Relaxed structures: Sn2Ge3STe4

In Sn2Ge3STe4, a fraction x of the Ge atoms was replaced by Pb. Every composition used one cell of 10 atoms with 3 of these sites, and the atoms and the lattice relaxed.

Sn2Ge3STe4 (Cm), relaxed in PBEsol (VASP):
{"group": "Cm", "cell": {"a": 7.408, "b": 20.943, "c": 4.303, "beta": 124.31}, "sites": [["Ge", "2a", 0.1485, 0.5, 0.0312], ["Ge", "4b", 0.0671, 0.0881, 0.9938], ["S", "2a", 0.0412, 0, 0.3703], ["Sn", "4b", 0.1005, 0.2993, 0.9901], ["Te", "4b", 0.0916, 0.4047, 0.4547], ["Te", "4b", 0.0935, 0.1876, 0.4532]]}

Sn2Ge3STe4 (Cm), relaxed in LDA (GPAW):
{"group": "Cm", "cell": {"a": 7.274, "b": 20.757, "c": 4.234, "beta": 124.03}, "sites": [["Ge", "2a", 0.1476, 0.5, 0.0279], ["Ge", "4b", 0.083, 0.0881, 0.0046], ["S", "2a", 0.0471, 0, 0.3808], ["Sn", "4b", 0.0971, 0.2998, 0.9859], ["Te", "4b", 0.0828, 0.4052, 0.4487], ["Te", "4b", 0.0873, 0.1876, 0.449]]}

Sn2PbGe2STe4 (P1), relaxed in PBEsol (VASP):
10
Lattice="3.9061 -10.7437 0.123 3.6383 10.6478 -0.0299 -2.4662 0.0052 3.5501" pbc="T T T"
Sn 2.915 4.278 0.029
Sn 3.039 -4.224 0.129
Pb 6.706 1.766 0.107
Ge 3.272 8.674 0.057
Te 1.635 2.049 1.914
Te 1.7 6.58 1.941
Te 1.798 -6.547 2.001
Te 1.846 -2.017 2.015
S 5.805 -0.313 2.284
Ge 0.257 -0.02 3.464

Sn2PbGe2STe4 (P1), relaxed in LDA (GPAW):
10
Lattice="3.7986 -10.6476 0.0905 3.6323 10.5877 0.0156 -2.422 0.0067 3.479" pbc="T T T"
Ge 2.962 8.594 0.017
Sn 2.961 -4.21 0.141
Sn 2.884 4.229 0.06
Pb 6.638 1.734 0.186
Te 1.728 2.078 1.887
Te 1.753 6.609 1.901
Te 1.802 -6.451 1.954
Te 1.896 -1.961 1.998
S 5.728 -0.241 2.203
Ge 0.26 -0.044 3.43

Sn2Pb2GeSTe4 (Imm2), relaxed in PBEsol (VASP):
{"group": "Imm2", "cell": {"a": 4.363, "b": 21.787, "c": 6.359}, "sites": [["Ge", "2a", 0, 0, 0.0321], ["Pb", "4d", 0, 0.4076, 0.9686], ["S", "2a", 0, 0, 0.4039], ["Sn", "4d", 0, 0.1961, 0.9821], ["Te", "4d", 0, 0.1989, 0.4592], ["Te", "4d", 0, 0.4061, 0.4646]]}

Sn2Pb2GeSTe4 (Imm2), relaxed in LDA (GPAW):
{"group": "Imm2", "cell": {"a": 4.313, "b": 21.542, "c": 6.279}, "sites": [["Ge", "2b", 0, 0.5, 0.9708], ["Pb", "4d", 0, 0.0921, 0.03], ["S", "2b", 0, 0.5, 0.594], ["Sn", "4d", 0, 0.3037, 0.0186], ["Te", "4d", 0, 0.0938, 0.5358], ["Te", "4d", 0, 0.3012, 0.5408]]}

Sn2Pb3STe4 (Imm2), relaxed in PBEsol (VASP):
{"group": "Imm2", "cell": {"a": 4.433, "b": 22.177, "c": 6.337}, "sites": [["Pb", "2a", 0, 0, 0.0042], ["Pb", "4d", 0, 0.4095, 0.9692], ["S", "2a", 0, 0, 0.444], ["Sn", "4d", 0, 0.2029, 0.9759], ["Te", "4d", 0, 0.197, 0.4611], ["Te", "4d", 0, 0.3966, 0.4623]]}

Sn2Pb3STe4 (Imm2), relaxed in LDA (GPAW):
{"group": "Imm2", "cell": {"a": 4.384, "b": 21.917, "c": 6.259}, "sites": [["Pb", "2a", 0, 0, 0.0025], ["Pb", "4d", 0, 0.4095, 0.97], ["S", "2a", 0, 0, 0.4452], ["Sn", "4d", 0, 0.2028, 0.9754], ["Te", "4d", 0, 0.1969, 0.461], ["Te", "4d", 0, 0.3967, 0.4623]]}
